Relaxed structures: ScAu2Zn

Films of ScAu2Zn with (110) faces were cut to different thicknesses. Each has the bulk's composition, and bare surfaces. The in-plane lattice was held at the bulk's, and all atoms relaxed.

ScAu2Zn (Fm-3m), relaxed in r2SCAN:
{"group": "Fm-3m", "cell": {"a": 6.526}, "sites": [["Au", "8c", 0.25, 0.25, 0.25], ["Sc", "4a", 0, 0, 0], ["Zn", "4b", 0, 0, 0.5]]}

ScAu2Zn (Fm-3m), relaxed in r2SCAN+D3(BJ)-ATM:
{"group": "Fm-3m", "cell": {"a": 6.504}, "sites": [["Au", "8c", 0.25, 0.25, 0.25], ["Sc", "4a", 0, 0, 0], ["Zn", "4b", 0, 0, 0.5]]}

The (110) surface of ScAu2Zn (Fm-3m), 4.6 Å film, relaxed in r2SCAN:
8
Lattice="4.6149 0 0 0 6.5264 0 0 0 15.2895" pbc="T T F"
Au 0 1.551 6.349
Au 0 4.976 6.349
Zn 2.307 0 6.597
Sc 2.307 3.263 6.708
Sc 0 0 8.581
Zn 0 3.263 8.692
Au 2.307 1.712 8.941
Au 2.307 4.814 8.941

The (110) surface of ScAu2Zn (Fm-3m), 4.6 Å film, relaxed in PBEsol:
8
Lattice="4.5786 0 0 0 6.4751 0 0 0 15.2895" pbc="T T F"
Au 0 1.527 6.384
Au 0 4.948 6.384
Zn 2.289 0 6.643
Sc 2.289 3.238 6.675
Sc 0 0 8.615
Zn 0 3.238 8.646
Au 2.289 1.711 8.905
Au 2.289 4.764 8.905

The (110) surface of ScAu2Zn (Fm-3m), 4.6 Å film, relaxed in r2SCAN+D3(BJ)-ATM:
8
Lattice="4.5991 0 0 0 6.5041 0 0 0 15.2895" pbc="T T F"
Au 0 1.544 6.349
Au 0 4.96 6.349
Zn 2.3 0 6.6
Sc 2.3 3.252 6.702
Sc 0 0 8.588
Zn 0 3.252 8.689
Au 2.3 1.708 8.94
Au 2.3 4.796 8.94

The (110) surface of ScAu2Zn (Fm-3m), 6.9 Å film, relaxed in r2SCAN:
12
Lattice="4.6149 0 0 0 6.5264 0 0 0 17.579" pbc="T T F"
Au 0 1.591 6.506
Sc 2.307 3.263 6.462
Au 0 4.936 6.506
Zn 2.307 0 6.647
Sc 0 0 8.789
Au 2.307 1.749 8.789
Zn 0 3.263 8.789
Au 2.307 4.777 8.789
Zn 2.307 0 10.932
Au 0 1.591 11.073
Sc 2.307 3.263 11.117
Au 0 4.936 11.073

The (110) surface of ScAu2Zn (Fm-3m), 6.9 Å film, relaxed in PBEsol:
12
Lattice="4.5786 0 0 0 6.4751 0 0 0 17.579" pbc="T T F"
Au 0 1.581 6.537
Sc 2.289 3.238 6.466
Au 0 4.894 6.537
Zn 2.289 0 6.662
Sc 0 0 8.789
Au 2.289 1.738 8.789
Zn 0 3.238 8.789
Au 2.289 4.737 8.789
Zn 2.289 0 10.917
Au 0 1.581 11.042
Au 0 4.894 11.042
Sc 2.289 3.238 11.113

The (110) surface of ScAu2Zn (Fm-3m), 6.9 Å film, relaxed in r2SCAN+D3(BJ)-ATM:
12
Lattice="4.5991 0 0 0 6.5041 0 0 0 17.579" pbc="T T F"
Au 0 1.582 6.509
Sc 2.3 3.252 6.461
Au 0 4.922 6.509
Zn 2.3 0 6.65
Sc 0 0 8.789
Au 2.3 1.744 8.789
Zn 0 3.252 8.789
Au 2.3 4.76 8.789
Zn 2.3 0 10.929
Au 0 1.582 11.07
Sc 2.3 3.252 11.118
Au 0 4.922 11.07

The (110) surface of ScAu2Zn (Fm-3m), 9.2 Å film, relaxed in r2SCAN:
16
Lattice="4.6149 0 0 0 6.5264 0 0 0 19.8685" pbc="T T F"
Au 0 1.618 6.439
Au 0 4.909 6.439
Sc 2.307 3.263 6.536
Zn 2.307 0 6.607
Sc 0 0 8.681
Au 2.307 1.685 8.843
Zn 0 3.263 8.8
Au 2.307 4.841 8.843
Au 0 1.578 11.025
Au 0 4.949 11.025
Zn 2.307 0 11.069
Sc 2.307 3.263 11.187
Sc 0 0 13.333
Zn 0 3.263 13.261
Au 2.307 1.646 13.429
Au 2.307 4.881 13.429

The (110) surface of ScAu2Zn (Fm-3m), 9.2 Å film, relaxed in PBEsol:
16
Lattice="4.5786 0 0 0 6.4751 0 0 0 19.8685" pbc="T T F"
Au 0 1.607 6.5
Sc 2.289 3.238 6.525
Au 0 4.868 6.5
Zn 2.289 0 6.628
Sc 0 0 8.718
Au 2.289 1.675 8.831
Zn 0 3.238 8.81
Au 2.289 4.8 8.831
Au 0 1.562 11.038
Au 0 4.913 11.038
Zn 2.289 0 11.058
Sc 2.289 3.238 11.15
Zn 0 3.238 13.241
Sc 0 0 13.343
Au 2.289 1.631 13.368
Au 2.289 4.844 13.368

The (110) surface of ScAu2Zn (Fm-3m), 9.2 Å film, relaxed in r2SCAN+D3(BJ)-ATM:
16
Lattice="4.5991 0 0 0 6.5041 0 0 0 19.8685" pbc="T T F"
Au 0 1.608 6.45
Sc 2.3 3.252 6.529
Au 0 4.896 6.45
Zn 2.3 0 6.616
Sc 0 0 8.692
Au 2.3 1.683 8.842
Zn 0 3.252 8.804
Au 2.3 4.821 8.842
Au 0 1.569 11.027
Au 0 4.935 11.027
Zn 2.3 0 11.065
Sc 2.3 3.252 11.177
Sc 0 0 13.34
Zn 0 3.252 13.252
Au 2.3 1.644 13.418
Au 2.3 4.86 13.418
